Relaxed structures: GaAlAs2

In GaAlAs2, one Ga atom in 8 was replaced by In or Sn. All runs used one cell of 32 atoms, in which the atoms and the lattice relaxed.

In substituting for Ga in GaAlAs2 (P-4m2), 1 in 8, relaxed in PBEsol (VASP):
{"group": "I-42m", "cell": {"a": 11.402, "c": 11.382}, "sites": [["Al", "16j", 0.0002, 0.252, 0.7482], ["As", "8i", 0.1238, 0.1238, 0.3744], ["As", "8i", 0.132, 0.132, 0.8683], ["As", "16j", 0.124, 0.3748, 0.124], ["Ga", "2b", 0, 0, 0.5], ["Ga", "4c", 0, 0.5, 0], ["Ga", "8i", 0.2477, 0.2477, 0.4998], ["In", "2a", 0, 0, 0]]}

Sn substituting for Ga in GaAlAs2 (P-4m2), 1 in 8, relaxed in PBEsol (VASP):
{"group": "I-42m", "cell": {"a": 11.419, "c": 11.43}, "sites": [["Al", "16j", 0.0013, 0.2527, 0.2526], ["As", "8i", 0.1239, 0.1239, 0.3748], ["As", "8i", 0.134, 0.134, 0.8663], ["As", "16j", 0.1241, 0.3751, 0.1243], ["Ga", "2b", 0, 0, 0.5], ["Ga", "4c", 0, 0.5, 0], ["Ga", "8i", 0.2469, 0.2469, 0.5015], ["Sn", "2a", 0, 0, 0]]}
